Relaxed structures: La8SnSb3Te4

One point defect at a time was put into La8SnSb3Te4: Sb-on-Te antisite (site 1 of 2); B interstitial. The perfect cell has 32 atoms. Its lattice was held, and the atoms relaxed.

La8SnSb3Te4 (R-3m), relaxed in r2SCAN:
{"group": "R-3m", "cell": {"a": 9.252, "c": 22.663}, "sites": [["La", "6c", 0, 0, 0.2532], ["La", "18h", 0.0023, 0.5011, 0.7466], ["Sb", "9e", 0, 0.5, 0], ["Sn", "3a", 0, 0, 0], ["Te", "3b", 0, 0, 0.5], ["Te", "9d", 0, 0.5, 0.5]]}

La8SnSb3Te4 (R-3m), relaxed in PBEsol:
{"group": "R-3m", "cell": {"a": 9.111, "c": 22.231}, "sites": [["La", "6c", 0, 0, 0.2524], ["La", "18h", 0.0013, 0.5007, 0.7475], ["Sb", "9e", 0, 0.5, 0], ["Sn", "3a", 0, 0, 0], ["Te", "3b", 0, 0, 0.5], ["Te", "9d", 0, 0.5, 0.5]]}

A neutral Sb-on-Te antisite (site 1 of 2) in La8SnSb3Te4 (R-3m), 32-atom cell, relaxed in r2SCAN:
{"group": "R-3m", "cell": {"a": 9.252, "c": 45.326}, "sites": [["La", "6c", 0, 0, 0.1234], ["La", "6c", 0, 0, 0.3766], ["La", "18h", 0.0024, 0.5012, 0.6241], ["La", "18h", 0.0032, 0.5016, 0.8768], ["Sb", "3a", 0, 0, 0], ["Sb", "18h", 0.0007, 0.5003, 0.2499], ["Sn", "6c", 0, 0, 0.2504], ["Te", "3b", 0, 0, 0.5], ["Te", "9d", 0, 0.5, 0.5], ["Te", "9e", 0, 0.5, 0]]}

A neutral Sb-on-Te antisite (site 1 of 2) in La8SnSb3Te4 (R-3m), 32-atom cell, relaxed in PBEsol:
{"group": "R-3m", "cell": {"a": 9.111, "c": 44.463}, "sites": [["La", "6c", 0, 0, 0.1237], ["La", "6c", 0, 0, 0.3763], ["La", "18h", 0.0018, 0.5009, 0.8763], ["La", "18h", 0.0021, 0.5011, 0.6243], ["Sb", "3a", 0, 0, 0], ["Sb", "18h", 0.0006, 0.5003, 0.2499], ["Sn", "6c", 0, 0, 0.2503], ["Te", "3b", 0, 0, 0.5], ["Te", "9d", 0, 0.5, 0.5], ["Te", "9e", 0, 0.5, 0]]}

A neutral B interstitial in La8SnSb3Te4 (R-3m), 32-atom cell, relaxed in r2SCAN:
33
Lattice="-4.626 8.0125 0 4.626 8.0125 0 0 -5.3417 -15.1088" pbc="T T T"
Sn 0.066 10.467 -15.059
Sb 0.201 2.712 -14.974
Sb 2.23 6.707 -15.049
La 0.037 -2.755 -13.297
La 2.348 1.202 -13.24
La -0.036 5.311 -13.238
La -2.191 1.331 -13.139
Te 0.063 -0.128 -11.27
Te 2.335 3.937 -11.338
Te -2.321 3.996 -11.27
Te 0.037 7.955 -11.275
La 0.018 2.619 -9.38
La -0.007 10.634 -9.354
La -2.27 6.604 -9.327
La 2.319 6.57 -9.348
Sb 2.32 9.274 -7.586
Sn 0.028 5.242 -7.546
Sb -2.317 9.298 -7.545
Sb 0.011 13.281 -7.522
La -2.274 3.907 -5.753
La 0.008 7.919 -5.783
La -0.018 -0.044 -5.75
La 2.307 3.941 -5.714
Te -2.34 6.594 -4.001
Te 2.25 6.637 -3.769
Te 0.013 10.529 -3.778
Te 0.046 2.618 -3.703
La -0.033 13.259 -1.937
La 2.385 9.283 -1.796
La -0.237 5.458 -1.726
La -2.262 8.987 -1.735
B -2.672 6.387 -0.594
Sb -2.357 11.916 -0.052

A neutral B interstitial in La8SnSb3Te4 (R-3m), 32-atom cell, relaxed in PBEsol:
33
Lattice="-4.5553 7.8901 0 4.5553 7.8901 0 0 -5.2601 -14.821" pbc="T T T"
Sb 2.201 6.626 -14.771
Sn 0.078 10.304 -14.776
Sb 0.159 2.643 -14.695
La 0.03 -2.704 -13.033
La 2.298 1.182 -12.974
La -0.039 5.223 -12.979
La -2.169 1.303 -12.844
Te 0.061 -0.132 -11.051
Te -2.292 3.94 -11.052
Te 2.294 3.875 -11.128
Te 0.029 7.828 -11.058
La 0.013 2.569 -9.218
La -2.24 6.508 -9.161
La 2.287 6.47 -9.186
La -0.011 10.471 -9.19
Sn 0.026 5.157 -7.397
Sb 2.28 9.129 -7.439
Sb -2.285 9.157 -7.397
Sb 0.012 13.078 -7.376
La -0.02 -0.045 -5.614
La -2.248 3.84 -5.615
La 2.28 3.877 -5.581
La 0.001 7.801 -5.647
Te -2.308 6.486 -3.909
Te 2.22 6.538 -3.696
Te 0.014 10.37 -3.704
Te 0.046 2.576 -3.627
La -0.033 13.054 -1.921
La 2.332 9.143 -1.77
La -0.188 5.348 -1.737
La -2.226 8.886 -1.742
B -2.569 6.326 -0.606
Sb -2.314 11.736 -0.062
